Sb2P2Se3Te3 (Pm)

Sb2P2Se3Te3 was derived from Sb2As2Se3Te3 (Pm; itself made from Sb2Se3 by substitution) by replacing As by P.

Structure relaxed by PBE+D3(BJ) in the program VASP.

Computing times, on virtual CPUs of a shared server
Method | k-points | One run
PBE+D3(BJ) (VASP) | 3×9×3 | 4.3 min on 6 CPUs
One run is the wall time to compute the 20-atom cell from scratch, at fixed geometry with those k-points, plus any analysis of its bands, orbitals and charges, which differs between methods.

A machine-learned potential finds that this structure, once disturbed, distorts and gains at least 21 meV per atom. The formation energy's elemental references include orthorhombic P.

Property | PBE+D3(BJ)
Formation energy (eV/atom) | 0.001
Volume per atom (Å³) | 26.60

It has no band gap in PBE+D3(BJ).

The crystal is monoclinic (Pm). Its primitive cell in extended XYZ format, in Å:
20
Lattice="11.6436 0 0.031 0 3.9108 0 -0.1424 0 11.6805" pbc="T T T"
P 0.809 0 1.564
P 6.194 1.955 4.384
P 4.913 0 7.373
P 1.436 1.955 6.007
Se 1.553 0 11.122
Se 4.423 0 5.14
Se 7.758 0 3.551
Se 0.733 0 7.217
Se 6.319 1.955 10.154
Se 5.273 0 1.571
Sb 11.218 1.955 9.961
Sb 4.057 1.955 0.151
Sb 7.65 0 11.542
Sb 9.347 0 5.687
Te 10.226 1.955 0.87
Te 7.151 1.955 6.725
Te 2.353 1.955 2.58
Te 9.235 0 9.055
Te 3.323 1.955 8.185
Te 11.041 1.955 4.279